Relaxed structures: Mo3Pt

In Mo3Pt, one Pt atom in 8 was replaced by Ga, Pb or Bi. All runs used one cell of 32 atoms, in which the atoms and the lattice relaxed.

Ga substituting for Pt in Mo3Pt (Pm-3n), 1 in 8, relaxed in r2SCAN:
{"group": "Im-3", "cell": {"a": 9.96}, "sites": [["Ga", "2a", 0, 0, 0], ["Mo", "24g", 0, 0.124, 0.2478], ["Mo", "24g", 0, 0.3756, 0.2514], ["Pt", "6b", 0, 0, 0.5], ["Pt", "8c", 0.25, 0.25, 0.25]]}

Ga substituting for Pt in Mo3Pt (Pm-3n), 1 in 8, relaxed in PBEsol:
{"group": "Im-3", "cell": {"a": 9.903}, "sites": [["Ga", "2a", 0, 0, 0], ["Mo", "24g", 0, 0.1241, 0.2482], ["Mo", "24g", 0, 0.3753, 0.2513], ["Pt", "6b", 0, 0, 0.5], ["Pt", "8c", 0.25, 0.25, 0.25]]}

Ga substituting for Pt in Mo3Pt (Pm-3n), 1 in 8, relaxed in r2SCAN+SOC:
{"group": "Im-3", "cell": {"a": 9.958}, "sites": [["Ga", "2a", 0, 0, 0], ["Mo", "24g", 0, 0.1241, 0.2478], ["Mo", "24g", 0, 0.3756, 0.2514], ["Pt", "6b", 0, 0, 0.5], ["Pt", "8c", 0.25, 0.25, 0.25]]}

Ga substituting for Pt in Mo3Pt (Pm-3n), 1 in 8, relaxed in HSE06:
{"group": "Im-3", "cell": {"a": 9.908}, "sites": [["Ga", "2a", 0, 0, 0], ["Mo", "24g", 0, 0.1239, 0.2479], ["Mo", "24g", 0, 0.376, 0.2513], ["Pt", "6b", 0, 0, 0.5], ["Pt", "8c", 0.25, 0.25, 0.25]]}

Pb substituting for Pt in Mo3Pt (Pm-3n), 1 in 8, relaxed in r2SCAN:
{"group": "Im-3", "cell": {"a": 10.013}, "sites": [["Mo", "24g", 0, 0.1275, 0.2555], ["Mo", "24g", 0, 0.3751, 0.251], ["Pb", "2a", 0, 0, 0], ["Pt", "6b", 0, 0, 0.5], ["Pt", "8c", 0.25, 0.25, 0.25]]}

Pb substituting for Pt in Mo3Pt (Pm-3n), 1 in 8, relaxed in PBEsol:
{"group": "Im-3", "cell": {"a": 9.955}, "sites": [["Mo", "24g", 0, 0.1269, 0.2556], ["Mo", "24g", 0, 0.3755, 0.2512], ["Pb", "2a", 0, 0, 0], ["Pt", "6b", 0, 0, 0.5], ["Pt", "8c", 0.25, 0.25, 0.25]]}

Pb substituting for Pt in Mo3Pt (Pm-3n), 1 in 8, relaxed in r2SCAN+SOC:
{"group": "Im-3", "cell": {"a": 10.01}, "sites": [["Mo", "24g", 0, 0.1274, 0.2554], ["Mo", "24g", 0, 0.3752, 0.2511], ["Pb", "2a", 0, 0, 0], ["Pt", "6b", 0, 0, 0.5], ["Pt", "8c", 0.25, 0.25, 0.25]]}

Pb substituting for Pt in Mo3Pt (Pm-3n), 1 in 8, relaxed in HSE06:
{"group": "Im-3", "cell": {"a": 9.96}, "sites": [["Mo", "24g", 0, 0.1284, 0.2554], ["Mo", "24g", 0, 0.3746, 0.2506], ["Pb", "2a", 0, 0, 0], ["Pt", "6b", 0, 0, 0.5], ["Pt", "8c", 0.25, 0.25, 0.25]]}

Bi substituting for Pt in Mo3Pt (Pm-3n), 1 in 8, relaxed in r2SCAN:
{"group": "Im-3", "cell": {"a": 10.018}, "sites": [["Bi", "2a", 0, 0, 0], ["Mo", "24g", 0, 0.1278, 0.2561], ["Mo", "24g", 0, 0.3751, 0.2514], ["Pt", "6b", 0, 0, 0.5], ["Pt", "8c", 0.25, 0.25, 0.25]]}

Bi substituting for Pt in Mo3Pt (Pm-3n), 1 in 8, relaxed in PBEsol:
{"group": "Im-3", "cell": {"a": 9.959}, "sites": [["Bi", "2a", 0, 0, 0], ["Mo", "24g", 0, 0.1272, 0.2561], ["Mo", "24g", 0, 0.3755, 0.2516], ["Pt", "6b", 0, 0, 0.5], ["Pt", "8c", 0.25, 0.25, 0.25]]}

Bi substituting for Pt in Mo3Pt (Pm-3n), 1 in 8, relaxed in r2SCAN+SOC:
{"group": "Im-3", "cell": {"a": 10.015}, "sites": [["Bi", "2a", 0, 0, 0], ["Mo", "24g", 0, 0.1278, 0.2561], ["Mo", "24g", 0, 0.3752, 0.2516], ["Pt", "6b", 0, 0, 0.5], ["Pt", "8c", 0.25, 0.25, 0.25]]}

Bi substituting for Pt in Mo3Pt (Pm-3n), 1 in 8, relaxed in HSE06:
{"group": "Im-3", "cell": {"a": 9.964}, "sites": [["Bi", "2a", 0, 0, 0], ["Mo", "24g", 0, 0.1287, 0.2559], ["Mo", "24g", 0, 0.3746, 0.251], ["Pt", "6b", 0, 0, 0.5], ["Pt", "8c", 0.25, 0.25, 0.25]]}
